Tetragonal CdIn2GeN4 from first principles

This crystal was modelled from ZnIn2GeN4 (I-42m) by replacing Zn by Cd.

The geometry is from r2SCAN (our DFT code, 500 eV cutoff) under symmetry constraints. Single-point runs followed with the hybrid HSE06 (our DFT code). Values from PBEsol (our DFT code) follow a separate relaxation.

Computing times, on virtual CPUs of a shared AMD EPYC server
Method | k-points | One run
r2SCAN (our DFT code) | 7×7×7 | 46 s on 1 CPU
PBEsol (our DFT code) | 7×7×7 | 30 s on 1 CPU
r2SCAN+rVV10+SOC (our DFT code) | 7×7×7 | 97 s on 1 CPU
HSE06 (our DFT code) | 4×4×4 | 57 s on 1 CPU
HISS+SOC (our DFT code) | 4×4×4 | 2.6 min on 4 CPUs
One run is the wall time to compute the 8-atom cell from scratch, at fixed geometry with those k-points, plus any analysis of its bands, orbitals and charges, which differs between methods.

For the thermal conductivity, force constants were fitted to randomly displaced supercells, with k-meshes of their own, for the phonons' Boltzmann equation with three-phonon, four-phonon and isotope scattering. The crystal is perfect, ordered and at its 0 K volume, and conduction and scattering by electrons are left out. With r2SCAN or PBEsol, half of about 90 measured crystals came within a fifth and nine in ten within a factor of 2, not counting the softest and most anharmonic, for which no value is given. A learned potential lacks long-range dipole forces, and is typically 10 to 25% from DFT.

The crystal is tetragonal, I-42m (No. 121), with a = 4.970 Å, c = 9.273 Å. Its sites are N 8i (0.284, 0.284, 0.118); Cd 2a (0, 0, 0); Ge 2b (0, 0, 1/2); In 4d (0, 1/2, 1/4).

Property | r2SCAN | HSE06 | PBEsol
Band gap (eV) | 0.45 | 1.16 | 0.11
Formation energy (eV/atom) | −0.089 | n/a | −0.026
Volume per atom (Å³) | 14.31 | n/a | 14.21
Mean lattice thermal conductivity at 300 K (W/(m K)) | 35.3 | n/a | 35.4
Bulk modulus (GPa) | n/a | n/a | 146

In r2SCAN the gap is direct; the valence edge is mainly N p; the conduction edge is mainly N s, In s and Cd s. The hybrid HISS+SOC in our DFT code disagrees on the band gap, giving 1.87 eV. VdW-DF2 in the program VASP disagrees on the volume per atom, giving 15.80 Å³.

At 0 K, r2SCAN finds no imaginary vibration at the zone centre.